Relaxed structures: Sn4S5Se3

In a sheet of Sn4S5Se3, a fraction x of the Se atoms was replaced by Te. Every composition used one cell of 12 atoms with 3 of these sites, and the atoms and the in-plane lattice relaxed.

A sheet of Sn4S5Se3, relaxed in PBE (GPAW):
12
Lattice="3.76 0 0 0 12.9981 0 0 0 16.2604" pbc="T T F"
Se 1.88 10.831 6.466
S 0 1.14 6.674
S 1.88 4.328 6.699
S 0 7.538 6.679
Sn 1.88 0.013 8.111
Sn 0 9.739 8.096
Sn 0 3.268 8.166
Sn 1.88 6.476 8.15
S 0 11.903 9.546
S 0 5.416 9.619
Se 1.88 8.682 9.741
Se 1.88 2.155 9.78

A sheet of Sn4S5TeSe2, relaxed in PBE (GPAW):
12
Lattice="3.7716 0 0 0 13.1371 0 0 0 16.3512" pbc="T T F"
Te 1.886 10.95 6.234
S 0 1.233 6.727
S 1.886 4.388 6.819
S 0 7.557 6.791
Sn 1.886 0.056 8.121
Sn 0 9.801 8.17
Sn 0 3.315 8.276
Sn 1.886 6.519 8.266
S 0 12.042 9.537
S 0 5.473 9.743
Se 1.886 8.776 9.822
Se 1.886 2.143 9.858

A sheet of Sn4S5Te2Se, relaxed in PBE (GPAW):
12
Lattice="3.8097 0 0 0 13.2318 0 0 0 16.3873" pbc="T T F"
Se 1.905 11.046 6.492
S 0 1.156 6.736
S 1.905 4.418 6.726
S 0 7.667 6.734
Sn 0 9.938 8.097
Sn 1.905 0.002 8.163
Sn 0 3.353 8.171
Sn 1.905 6.579 8.194
S 0 5.492 9.627
S 0 12.097 9.555
Te 1.905 8.838 10.022
Te 1.905 2.19 10.067

A sheet of Sn4S5Te3, relaxed in PBE (GPAW):
12
Lattice="3.7769 0 0 0 13.4883 0 0 0 16.4235" pbc="T T F"
Te 1.888 11.315 6.234
S 0 1.261 6.797
S 1.888 4.502 6.782
S 0 7.714 6.777
Sn 0 10.096 8.123
Sn 1.888 0.039 8.193
Sn 0 3.447 8.217
Sn 1.888 6.681 8.235
S 0 12.358 9.554
S 0 5.583 9.689
Te 1.888 2.205 10.145
Te 1.888 8.984 10.058
